Relaxed structures: KBa2BiO

One point defect at a time was put into KBa2BiO: K vacancy; Bi vacancy. The perfect cell has 40 atoms. Its lattice was held, and the atoms relaxed.

KBa2BiO (P4/mmm), relaxed in r2SCAN:
{"group": "P4/mmm", "cell": {"a": 5.436, "c": 5.328}, "sites": [["Ba", "2e", 0, 0.5, 0.5], ["Bi", "1c", 0.5, 0.5, 0], ["K", "1a", 0, 0, 0], ["O", "1b", 0, 0, 0.5]]}

KBa2BiO (P4/mmm), relaxed in r2SCAN+D3(BJ)-ATM:
{"group": "P4/mmm", "cell": {"a": 5.411, "c": 5.299}, "sites": [["Ba", "2e", 0, 0.5, 0.5], ["Bi", "1c", 0.5, 0.5, 0], ["K", "1a", 0, 0, 0], ["O", "1b", 0, 0, 0.5]]}

A neutral K vacancy in KBa2BiO (P4/mmm), 40-atom cell, relaxed in r2SCAN:
{"group": "I4/mmm", "cell": {"a": 10.872, "c": 21.311}, "sites": [["Ba", "16n", 0, 0.2434, 0.1187], ["Ba", "16n", 0, 0.2515, 0.3736], ["Bi", "8f", 0.25, 0.25, 0.25], ["Bi", "8h", 0.2458, 0.2458, 0.5], ["K", "2b", 0, 0, 0.5], ["K", "4c", 0, 0.5, 0], ["K", "4d", 0, 0.5, 0.25], ["K", "4e", 0, 0, 0.2503], ["O", "4e", 0, 0, 0.1282], ["O", "4e", 0, 0, 0.3745], ["O", "8g", 0, 0.5, 0.1239]]}

A neutral K vacancy in KBa2BiO (P4/mmm), 40-atom cell, relaxed in PBEsol:
{"group": "I4/mmm", "cell": {"a": 10.731, "c": 21.095}, "sites": [["Ba", "16n", 0, 0.2437, 0.1186], ["Ba", "16n", 0, 0.2514, 0.3736], ["Bi", "8f", 0.25, 0.25, 0.25], ["Bi", "8h", 0.2457, 0.2457, 0.5], ["K", "2b", 0, 0, 0.5], ["K", "4c", 0, 0.5, 0], ["K", "4d", 0, 0.5, 0.25], ["K", "4e", 0, 0, 0.25], ["O", "4e", 0, 0, 0.1278], ["O", "4e", 0, 0, 0.3744], ["O", "8g", 0, 0.5, 0.124]]}

A neutral K vacancy in KBa2BiO (P4/mmm), 40-atom cell, relaxed in r2SCAN+D3(BJ)-ATM:
{"group": "I4/mmm", "cell": {"a": 10.822, "c": 21.195}, "sites": [["Ba", "16n", 0, 0.2436, 0.1186], ["Ba", "16n", 0, 0.2514, 0.3736], ["Bi", "8f", 0.25, 0.25, 0.25], ["Bi", "8h", 0.2457, 0.2457, 0.5], ["K", "2b", 0, 0, 0.5], ["K", "4c", 0, 0.5, 0], ["K", "4d", 0, 0.5, 0.25], ["K", "4e", 0, 0, 0.2502], ["O", "4e", 0, 0, 0.128], ["O", "4e", 0, 0, 0.3744], ["O", "8g", 0, 0.5, 0.124]]}

A neutral Bi vacancy in KBa2BiO (P4/mmm), 40-atom cell, spin-polarized, relaxed in r2SCAN:
{"group": "I4/mmm", "cell": {"a": 10.872, "c": 21.311}, "sites": [["Ba", "16n", 0, 0.2484, 0.3771], ["Ba", "16n", 0, 0.2544, 0.1302], ["Bi", "2b", 0, 0, 0.5], ["Bi", "4c", 0, 0.5, 0], ["Bi", "4d", 0, 0.5, 0.25], ["Bi", "4e", 0, 0, 0.2498], ["K", "8f", 0.25, 0.25, 0.25], ["K", "8h", 0.2453, 0.2453, 0], ["O", "16m", 0.2483, 0.2483, 0.125]]}

A neutral Bi vacancy in KBa2BiO (P4/mmm), 40-atom cell, spin-polarized, relaxed in PBEsol:
{"group": "I4/mmm", "cell": {"a": 10.731, "c": 21.095}, "sites": [["Ba", "16n", 0, 0.2481, 0.3777], ["Ba", "16n", 0, 0.2551, 0.1308], ["Bi", "2b", 0, 0, 0.5], ["Bi", "4c", 0, 0.5, 0], ["Bi", "4d", 0, 0.5, 0.25], ["Bi", "4e", 0, 0, 0.2498], ["K", "8f", 0.25, 0.25, 0.25], ["K", "8h", 0.2433, 0.2433, 0], ["O", "16m", 0.2481, 0.2481, 0.125]]}

A neutral Bi vacancy in KBa2BiO (P4/mmm), 40-atom cell, spin-polarized, relaxed in r2SCAN+D3(BJ)-ATM:
{"group": "I4/mmm", "cell": {"a": 10.822, "c": 21.195}, "sites": [["Ba", "16n", 0, 0.2483, 0.1229], ["Ba", "16n", 0, 0.2542, 0.37], ["Bi", "2a", 0, 0, 0], ["Bi", "4c", 0, 0.5, 0], ["Bi", "4d", 0, 0.5, 0.25], ["Bi", "4e", 0, 0, 0.2503], ["K", "8f", 0.25, 0.25, 0.25], ["K", "8h", 0.2452, 0.2452, 0.5], ["O", "16m", 0.2483, 0.2483, 0.3751]]}
